Relaxed structures: FeRuZn6

Shear strain was applied to FeRuZn6 between [010] and [001]. The strain is the decrease of the right angle between them, in hundredths of a radian. Indices refer to the conventional cell of the ordered crystal (Cmcm). On the tetragonal axes of the simpler crystal in which Fe and Ru aren't told apart, [001] is of the type <110> and [010] is of the type <001>. Only the atoms relaxed in the strained cells.

FeRuZn6 (Cmcm), spin-polarized, relaxed in r2SCAN:
{"group": "Cmcm", "cell": {"a": 5.277, "b": 15.328, "c": 5.265}, "sites": [["Fe", "4c", 0, 0.3708, 0.75], ["Ru", "4c", 0, 0.1335, 0.75], ["Zn", "4c", 0, 0.122, 0.25], ["Zn", "4c", 0, 0.3803, 0.25], ["Zn", "8d", 0.25, 0.25, 0], ["Zn", "8e", 0.2485, 0, 0]]}

FeRuZn6 (Cmcm), +0.75% shear strain between [010] and [001], spin-polarized, relaxed in r2SCAN:
{"group": "C2/m", "cell": {"a": 15.328, "b": 5.278, "c": 5.266, "beta": 90.43}, "sites": [["Fe", "4i", 0.1292, 0, 0.2502], ["Ru", "4i", 0.1335, 0.5, 0.7494], ["Zn", "4e", 0.25, 0.25, 0], ["Zn", "4f", 0.25, 0.25, 0.5], ["Zn", "4g", 0, 0.2511, 0], ["Zn", "4h", 0, 0.252, 0.5], ["Zn", "4i", 0.1197, 0, 0.7499], ["Zn", "4i", 0.122, 0.5, 0.2494]]}

FeRuZn6 (Cmcm), +0.75% shear strain between [010] and [001], spin-polarized, relaxed in PBEsol:
{"group": "C2/m", "cell": {"a": 15.287, "b": 5.225, "c": 5.216, "beta": 90.43}, "sites": [["Fe", "4i", 0.1301, 0, 0.25], ["Ru", "4i", 0.1324, 0.5, 0.7494], ["Zn", "4e", 0.25, 0.25, 0], ["Zn", "4f", 0.25, 0.25, 0.5], ["Zn", "4g", 0, 0.2491, 0], ["Zn", "4h", 0, 0.2499, 0.5], ["Zn", "4i", 0.1207, 0, 0.7499], ["Zn", "4i", 0.1219, 0.5, 0.2494]]}

FeRuZn6 (Cmcm), +1.5% shear strain between [010] and [001], spin-polarized, relaxed in r2SCAN:
{"group": "C2/m", "cell": {"a": 15.329, "b": 5.278, "c": 5.266, "beta": 90.86}, "sites": [["Fe", "4i", 0.1292, 0, 0.2503], ["Ru", "4i", 0.1335, 0.5, 0.7488], ["Zn", "4e", 0.25, 0.25, 0], ["Zn", "4f", 0.25, 0.25, 0.5], ["Zn", "4g", 0, 0.2507, 0], ["Zn", "4h", 0, 0.2524, 0.5], ["Zn", "4i", 0.1198, 0, 0.7499], ["Zn", "4i", 0.122, 0.5, 0.2488]]}

FeRuZn6 (Cmcm), +1.5% shear strain between [010] and [001], spin-polarized, relaxed in PBEsol:
{"group": "C2/m", "cell": {"a": 15.287, "b": 5.225, "c": 5.216, "beta": 90.86}, "sites": [["Fe", "4i", 0.1301, 0, 0.25], ["Ru", "4i", 0.1324, 0.5, 0.7488], ["Zn", "4e", 0.25, 0.25, 0], ["Zn", "4f", 0.25, 0.25, 0.5], ["Zn", "4g", 0, 0.2487, 0], ["Zn", "4h", 0, 0.2503, 0.5], ["Zn", "4i", 0.1207, 0, 0.7498], ["Zn", "4i", 0.1219, 0.5, 0.2488]]}

FeRuZn6 (Cmcm), +2.25% shear strain between [010] and [001], spin-polarized, relaxed in r2SCAN:
{"group": "C2/m", "cell": {"a": 15.329, "b": 5.278, "c": 5.266, "beta": 91.29}, "sites": [["Fe", "4i", 0.1292, 0, 0.2505], ["Ru", "4i", 0.1336, 0.5, 0.7482], ["Zn", "4e", 0.25, 0.25, 0], ["Zn", "4f", 0.25, 0.25, 0.5], ["Zn", "4g", 0, 0.2502, 0], ["Zn", "4h", 0, 0.2528, 0.5], ["Zn", "4i", 0.1198, 0, 0.7498], ["Zn", "4i", 0.122, 0.5, 0.2483]]}

FeRuZn6 (Cmcm), +2.25% shear strain between [010] and [001], spin-polarized, relaxed in PBEsol:
{"group": "C2/m", "cell": {"a": 15.287, "b": 5.225, "c": 5.216, "beta": 91.29}, "sites": [["Fe", "4i", 0.13, 0, 0.25], ["Ru", "4i", 0.1324, 0.5, 0.7481], ["Zn", "4e", 0.25, 0.25, 0], ["Zn", "4f", 0.25, 0.25, 0.5], ["Zn", "4g", 0, 0.2483, 0], ["Zn", "4h", 0, 0.2506, 0.5], ["Zn", "4i", 0.1207, 0, 0.7496], ["Zn", "4i", 0.1219, 0.5, 0.2481]]}
